Relaxed structures: ZrNi4As2

Films of ZrNi4As2 with (001) faces were cut to different thicknesses. Each has the bulk's composition, and bare surfaces. Indices refer to the conventional cell of the ordered crystal (P42/mnm). The in-plane lattice was held at the bulk's, and all atoms relaxed.

The (001) surface of ZrNi4As2 (P42/mnm), 3.7 Å film, relaxed in PBEsol:
14
Lattice="6.9912 0 0 0 6.9912 0 0 0 14.8553" pbc="T T F"
As 5.431 1.56 6.16
As 1.56 5.431 6.16
Ni 2.281 0.583 6.719
Ni 0.583 2.281 6.719
Ni 6.408 4.71 6.719
Ni 4.71 6.408 6.719
Zr 3.496 3.496 6.998
Zr 0 0 7.858
Ni 4.078 1.214 8.137
Ni 5.777 2.913 8.137
Ni 1.214 4.078 8.137
Ni 2.913 5.777 8.137
As 1.936 1.936 8.695
As 5.056 5.056 8.695

The (001) surface of ZrNi4As2 (P42/mnm), 5.6 Å film, relaxed in PBEsol:
21
Lattice="6.9912 0 0 0 6.9912 0 0 0 16.7105" pbc="T T F"
As 5.435 1.556 6.341
As 1.556 5.435 6.341
Ni 2.413 0.598 6.634
Ni 0.598 2.413 6.634
Ni 6.393 4.579 6.634
Ni 4.579 6.393 6.634
Zr 3.496 3.496 6.699
Zr 0 0 8.355
Ni 4.17 1.102 8.355
As 2.001 2.001 8.355
Ni 5.89 2.821 8.355
Ni 1.102 4.17 8.355
As 4.99 4.99 8.355
Ni 2.821 5.89 8.355
Zr 3.496 3.496 10.011
Ni 2.413 0.598 10.076
Ni 0.598 2.413 10.076
Ni 6.393 4.579 10.076
Ni 4.579 6.393 10.076
As 5.435 1.556 10.369
As 1.556 5.435 10.369

The (001) surface of ZrNi4As2 (P42/mnm), 7.4 Å film, relaxed in PBEsol:
28
Lattice="6.9912 0 0 0 6.9912 0 0 0 18.5658" pbc="T T F"
As 5.41 1.581 6.325
As 1.581 5.41 6.325
Ni 2.399 0.614 6.638
Ni 0.614 2.399 6.638
Ni 6.377 4.593 6.638
Ni 4.593 6.377 6.638
Zr 3.496 3.496 6.726
Zr 0 0 8.163
Ni 4.151 1.085 8.354
As 2.008 2.008 8.398
Ni 5.906 2.84 8.354
Ni 1.085 4.151 8.354
As 4.983 4.983 8.398
Ni 2.84 5.906 8.354
Ni 2.411 0.655 10.212
As 5.504 1.487 10.168
Ni 0.655 2.411 10.212
Ni 6.336 4.58 10.212
As 1.487 5.504 10.168
Ni 4.58 6.336 10.212
Zr 3.496 3.496 10.403
Zr 0 0 11.839
Ni 4.11 1.097 11.928
Ni 5.894 2.881 11.928
Ni 1.097 4.11 11.928
Ni 2.881 5.894 11.928
As 1.915 1.915 12.241
As 5.077 5.077 12.241

The (001) surface of ZrNi4As2 (P42/mnm), 9.3 Å film, relaxed in PBEsol:
35
Lattice="6.9912 0 0 0 6.9912 0 0 0 20.421" pbc="T T F"
As 5.416 1.575 6.335
As 1.575 5.416 6.335
Ni 2.4 0.604 6.629
Ni 0.604 2.4 6.629
Ni 6.387 4.591 6.629
Ni 4.591 6.387 6.629
Zr 3.496 3.496 6.733
Zr 0 0 8.206
Ni 4.147 1.1 8.354
As 1.985 1.985 8.382
Ni 5.892 2.845 8.354
Ni 1.1 4.147 8.354
As 5.006 5.006 8.382
Ni 2.845 5.892 8.354
Ni 2.417 0.626 10.211
As 5.497 1.494 10.211
Ni 0.626 2.417 10.211
Zr 3.496 3.496 10.211
Ni 6.366 4.575 10.211
As 1.494 5.497 10.211
Ni 4.575 6.366 10.211
As 1.985 1.985 12.039
As 5.006 5.006 12.039
Ni 4.147 1.1 12.067
Ni 5.892 2.845 12.067
Ni 1.1 4.147 12.067
Ni 2.845 5.892 12.067
Zr 0 0 12.215
Zr 3.496 3.496 13.688
Ni 2.4 0.604 13.792
Ni 0.604 2.4 13.792
Ni 6.387 4.591 13.792
Ni 4.591 6.387 13.792
As 5.416 1.575 14.086
As 1.575 5.416 14.086
